Relaxed structures: TiMo2S4

Films of TiMo2S4 with (010) faces were cut to different thicknesses. Each has the bulk's composition, and bare surfaces. Indices refer to the conventional cell of the ordered crystal (C2/m). The in-plane lattice was held at the bulk's, and all atoms relaxed.

TiMo2S4 (C2/m), relaxed in r2SCAN (VASP):
{"group": "C2/m", "cell": {"a": 13.118, "b": 3.203, "c": 6.0, "beta": 113.38}, "sites": [["Mo", "4i", 0.2412, 0.5, 0.6848], ["S", "4i", 0.1103, 0, 0.4443], ["S", "4i", 0.1368, 0.5, 0.9716], ["Ti", "2a", 0, 0, 0]]}

TiMo2S4 (C2/m), relaxed in PBEsol (GPAW):
{"group": "C2/m", "cell": {"a": 12.95, "b": 3.146, "c": 5.948, "beta": 113.4}, "sites": [["Mo", "4i", 0.2418, 0.5, 0.6872], ["S", "4i", 0.1081, 0, 0.4435], ["S", "4i", 0.1381, 0.5, 0.9704], ["Ti", "2a", 0, 0, 0]]}

TiMo2S4 (C2/m), relaxed in LDA (CP2K):
{"group": "C2/m", "cell": {"a": 12.809, "b": 3.133, "c": 5.908, "beta": 113.42}, "sites": [["Mo", "4i", 0.2412, 0.5, 0.6868], ["S", "4i", 0.1064, 0, 0.442], ["S", "4i", 0.1373, 0.5, 0.9697], ["Ti", "2a", 0, 0, 0]]}

The (010) surface of TiMo2S4 (C2/m), 4.7 Å film, relaxed in r2SCAN (VASP):
21
Lattice="12.0672 0.0138 0 -0.4013 5.9864 0 0 0 16.1464" pbc="T T F"
S 7.658 1.635 6.086
S 4.008 4.365 6.086
S 1.574 0.595 6.301
S 10.092 5.406 6.301
Ti 5.833 3 6.738
Mo 2.791 2.509 6.976
Mo 8.875 3.491 6.976
Ti 0 0 8.073
Mo 9.184 0.345 8.073
S 4.769 1.35 8.073
S 10.702 2.161 8.073
S 0.963 3.839 8.073
S 6.896 4.65 8.073
Mo 2.482 5.655 8.073
Mo 2.791 2.509 9.17
Mo 8.875 3.491 9.17
Ti 5.833 3 9.409
S 1.574 0.595 9.845
S 10.092 5.406 9.845
S 7.658 1.635 10.061
S 4.008 4.365 10.061

The (010) surface of TiMo2S4 (C2/m), 4.7 Å film, relaxed in PBEsol (GPAW):
21
Lattice="11.9114 0.0007 0 -0.4026 5.9349 0 0 0 16.1464" pbc="T T F"
S 7.565 1.558 6.153
S 3.944 4.378 6.153
S 1.568 0.57 6.304
S 9.941 5.366 6.304
Ti 5.754 2.968 6.747
Mo 2.753 2.499 6.976
Mo 8.756 3.437 6.976
Ti 0 0 8.073
Mo 9.042 0.403 8.073
S 4.719 1.328 8.073
S 10.596 2.171 8.073
S 0.913 3.765 8.073
S 6.789 4.607 8.073
Mo 2.467 5.533 8.073
Mo 2.753 2.499 9.17
Mo 8.756 3.437 9.17
Ti 5.754 2.968 9.4
S 1.568 0.57 9.842
S 9.941 5.366 9.842
S 7.565 1.558 9.993
S 3.944 4.378 9.993

The (010) surface of TiMo2S4 (C2/m), 4.7 Å film, relaxed in LDA (CP2K):
21
Lattice="11.7797 -0.01 0 -0.4034 5.8945 0 0 0 16.1464" pbc="T T F"
S 7.456 1.499 6.189
S 3.92 4.385 6.189
S 1.549 0.579 6.315
S 9.827 5.306 6.315
Ti 5.688 2.942 6.752
Mo 2.709 2.522 6.981
Mo 8.667 3.363 6.981
Ti 0 0 8.073
Mo 8.936 0.414 8.073
S 4.672 1.329 8.073
S 10.512 2.143 8.073
S 0.864 3.742 8.073
S 6.704 4.555 8.073
Mo 2.441 5.47 8.073
Mo 2.709 2.522 9.166
Mo 8.667 3.363 9.166
Ti 5.688 2.942 9.394
S 1.549 0.579 9.831
S 9.827 5.306 9.831
S 7.456 1.499 9.958
S 3.92 4.385 9.958

The (010) surface of TiMo2S4 (C2/m), 6.3 Å film, relaxed in r2SCAN (VASP):
28
Lattice="12.0672 0.0138 0 -0.4013 5.9864 0 0 0 17.7197" pbc="T T F"
S 1.763 0.794 6.114
S 7.608 1.57 6.12
S 4.058 4.43 6.12
S 9.903 5.206 6.114
Ti 5.833 3 6.873
Mo 2.712 2.76 7.081
Mo 8.954 3.241 7.081
Ti 0 0 7.712
Mo 8.913 0.369 7.91
Mo 2.753 5.631 7.91
S 10.618 1.981 8.129
S 1.048 4.019 8.129
S 4.42 1.863 8.302
S 7.246 4.137 8.302
S 1.413 1.137 9.418
S 10.253 4.863 9.418
S 7.283 1.033 9.591
S 4.383 4.967 9.591
Mo 8.987 2.645 9.81
Mo 2.679 3.355 9.81
Ti 5.833 3 10.007
Mo 3.121 0.24 10.639
Mo 8.545 5.76 10.639
Ti 0 0 10.847
S 10.292 1.444 11.599
S 4.07 2.206 11.606
S 7.596 3.794 11.606
S 1.373 4.556 11.599

The (010) surface of TiMo2S4 (C2/m), 6.3 Å film, relaxed in PBEsol (GPAW):
28
Lattice="11.9114 0.0007 0 -0.4026 5.9349 0 0 0 17.7197" pbc="T T F"
S 1.764 0.698 6.066
S 9.745 5.237 6.066
S 7.544 1.638 6.151
S 3.965 4.298 6.151
Ti 5.754 2.968 6.999
Mo 2.623 2.644 7.134
Mo 8.886 3.292 7.134
Ti 0 0 7.664
Mo 8.786 0.351 7.871
Mo 2.723 5.585 7.871
S 10.492 1.95 8.163
S 1.017 3.986 8.163
S 4.323 1.814 8.399
S 7.186 4.121 8.399
S 1.432 1.153 9.32
S 10.077 4.782 9.32
S 7.174 1.019 9.557
S 4.335 4.917 9.557
Mo 8.88 2.618 9.849
Mo 2.629 3.318 9.849
Ti 5.754 2.968 10.056
Mo 3.131 0.324 10.586
Mo 8.378 5.612 10.586
Ti 0 0 10.721
S 10.122 1.331 11.568
S 1.387 4.605 11.568
S 3.991 2.27 11.654
S 7.518 3.666 11.654

The (010) surface of TiMo2S4 (C2/m), 6.3 Å film, relaxed in LDA (CP2K):
28
Lattice="11.7797 -0.01 0 -0.4034 5.8945 0 0 0 17.7197" pbc="T T F"
S 1.716 0.699 6.094
S 9.661 5.185 6.094
S 7.449 1.582 6.163
S 3.927 4.303 6.163
Ti 5.688 2.942 6.951
Mo 2.598 2.636 7.123
Mo 8.778 3.248 7.123
Ti 0 0 7.712
Mo 8.683 0.325 7.887
Mo 2.693 5.559 7.887
S 10.386 1.928 8.159
S 0.99 3.956 8.159
S 4.299 1.804 8.365
S 7.077 4.08 8.365
S 1.389 1.138 9.355
S 9.987 4.747 9.355
S 7.082 1.004 9.561
S 4.295 4.88 9.561
Mo 8.784 2.607 9.832
Mo 2.592 3.277 9.832
Ti 5.688 2.942 10.007
Mo 3.09 0.306 10.597
Mo 8.286 5.578 10.597
Ti 0 0 10.768
S 10.019 1.35 11.556
S 3.972 2.243 11.626
S 7.404 3.642 11.626
S 1.357 4.534 11.556
